Relaxed structures: W2B

One point defect at a time was put into W2B: B vacancy; W vacancy. The perfect cell has 24 atoms. Its lattice was held, and the atoms relaxed.

A neutral B vacancy in W2B (I4/mcm), 24-atom cell, relaxed in r2SCAN (VASP):
{"group": "I422", "cell": {"a": 7.87, "c": 9.532}, "sites": [["B", "2a", 0, 0, 0], ["B", "4c", 0, 0.5, 0], ["B", "4d", 0, 0.5, 0.25], ["B", "4e", 0, 0, 0.2557], ["W", "16k", 0.0786, 0.25, 0.1251], ["W", "16k", 0.079, 0.248, 0.6231]]}

A neutral B vacancy in W2B (I4/mcm), 24-atom cell, relaxed in PBEsol (GPAW):
{"group": "I422", "cell": {"a": 7.831, "c": 9.496}, "sites": [["B", "2a", 0, 0, 0], ["B", "4c", 0, 0.5, 0], ["B", "4d", 0, 0.5, 0.25], ["B", "4e", 0, 0, 0.2549], ["W", "16k", 0.0789, 0.2501, 0.1251], ["W", "16k", 0.0793, 0.2477, 0.623]]}
